Relaxed structures: Mo3S4Te2

A uniaxial stress strained a sheet of Mo3S4Te2 along a shortest lattice vector. Positive strain is tensile. The atoms and the rest of the lattice relaxed, so that the only stress is the imposed one.

A sheet of Mo3S4Te2, -1.6% uniaxial strain along a shortest lattice vector, relaxed in PBEsol (GPAW):
9
Lattice="3.2022 0 0 -1.6011 8.4217 0 0 0 16.5386" pbc="T T F"
S 0 1.876 6.504
S 1.601 4.691 6.619
S 0 7.468 6.601
Mo 0 0.046 8.066
Mo 1.601 2.77 8.062
Mo 0 5.618 8.135
S 0 1.872 9.592
Te 1.601 4.594 10.038
Te 0 7.559 10.02

A sheet of Mo3S4Te2, -0.8% uniaxial strain along a shortest lattice vector, relaxed in PBEsol (GPAW):
9
Lattice="3.2283 0 0 -1.6141 8.4081 0 0 0 16.5386" pbc="T T F"
S 0 1.874 6.508
S 1.614 4.684 6.624
S 0 7.458 6.605
Mo 0 0.044 8.066
Mo 1.614 2.763 8.062
Mo 0 5.607 8.135
S 0 1.871 9.588
Te 1.614 4.587 10.034
Te 0 7.548 10.016

A sheet of Mo3S4Te2, +0.8% uniaxial strain along a shortest lattice vector, relaxed in PBEsol (GPAW):
9
Lattice="3.2803 0 0 -1.6402 8.3791 0 0 0 16.5386" pbc="T T F"
S 0 1.871 6.514
S 1.64 4.671 6.632
S 0 7.435 6.612
Mo 0 0.039 8.067
Mo 1.64 2.748 8.061
Mo 0 5.582 8.136
S 0 1.867 9.579
Te 1.64 4.573 10.027
Te 0 7.525 10.008

A sheet of Mo3S4Te2, +1.6% uniaxial strain along a shortest lattice vector, relaxed in PBEsol (GPAW):
9
Lattice="3.3064 0 0 -1.6532 8.3637 0 0 0 16.5386" pbc="T T F"
S 0 1.869 6.517
S 1.653 4.663 6.636
S 0 7.423 6.616
Mo 0 0.037 8.067
Mo 1.653 2.74 8.061
Mo 0 5.569 8.137
S 0 1.865 9.575
Te 1.653 4.565 10.023
Te 0 7.512 10.004

A sheet of Mo3S4Te2, +1.6% uniaxial strain along a shortest lattice vector, other dimensions held, relaxed in PBEsol (GPAW):
9
Lattice="3.3064 0 0 -1.6532 8.3932 0 0 0 16.5386" pbc="T T F"
S 0 1.875 6.519
S 1.653 4.678 6.638
S 0 7.449 6.618
Mo 0 0.039 8.068
Mo 1.653 2.75 8.062
Mo 0 5.589 8.136
S 0 1.871 9.574
Te 1.653 4.581 10.02
Te 0 7.537 10.001
